MgGaInSe2STe (P1)

MgGaInSe2STe was built from MgGaAlSe3Te (P1) by replacing 33.3% of the Se by S in an ordered pattern, then replacing Al by In.

Method
Structure relaxed by HSE06 in the program VASP. Relaxed separately: r2SCAN (VASP) and the machine-learned potential PET-MAD-S 1.6.

Computing times, on virtual CPUs of a shared Intel Xeon server
Method | k-points | One run
HSE06 (VASP) | 3×3×3 | 5 min on 8 CPUs
r2SCAN (VASP) | 5×5×5 | 6.3 min on 2 CPUs
revTPSS (VASP) | 5×5×5 | 5.3 min on 2 CPUs
r2SCAN0 (VASP) | 3×3×3 | 2.8 min on 8 CPUs
PET-MAD-S 1.6 | n/a | under 1 s on 1 CPU
One run is the wall time to compute the 7-atom cell from scratch, at fixed geometry with those k-points, plus any analysis of its bands, orbitals and charges, which differs between methods. Semilocal runs correct the energies, forces and stresses of HSE06 (VASP) for a coarse k-mesh, and a single run's time leaves them out.

Spin-orbit coupling is left out of the properties listed below, though the crystal holds Te. The formation energy's elemental references include the S8 molecule. The HSE06 k-mesh is coarse, which can put its gap about 0.05 eV off.

Structure
data_MgGaInSe2STe
_symmetry_space_group_name_H-M 'P1'
_symmetry_Int_Tables_number 1
_cell_length_a 5.721
_cell_length_b 5.944
_cell_length_c 6.993
_cell_angle_alpha 113.06
_cell_angle_beta 113.43
_cell_angle_gamma 91.31
loop_
_atom_site_label
_atom_site_fract_x
_atom_site_fract_y
_atom_site_fract_z
Mg1 0.0065 0.9994 0.9904
In1 0.7861 0.2547 0.5199
Ga1 0.5181 0.4842 0.0068
S1 0.171 0.1447 0.7712
Se1 0.6155 0.6147 0.7533
Se2 0.9018 0.3901 0.2523
Te1 0.383 0.8394 0.2836

Properties
Property | HSE06 | r2SCAN | PET-MAD-S 1.6
Band gap (eV) | 2.27 | 1.86 | n/a
Formation energy (eV/atom) | −0.832 | −0.864 | −0.878
Volume per atom (Å³) | 28.03 | 27.92 | 27.89
Bulk modulus (GPa) | n/a | n/a | 34

In HSE06 the gap is direct; the valence edge is mainly Te p and Se p. r2SCAN0 typically makes a semiconductor's gap 0.7 eV too wide. The hybrid r2SCAN0 in the program VASP disagrees on the band gap, giving 3.17 eV. PBEsol in the program VASP disagrees on the band gap, giving 1.28 eV.

Stability
At 0 K, PET-MAD-S 1.6 finds no imaginary vibration in a supercell of 56 atoms.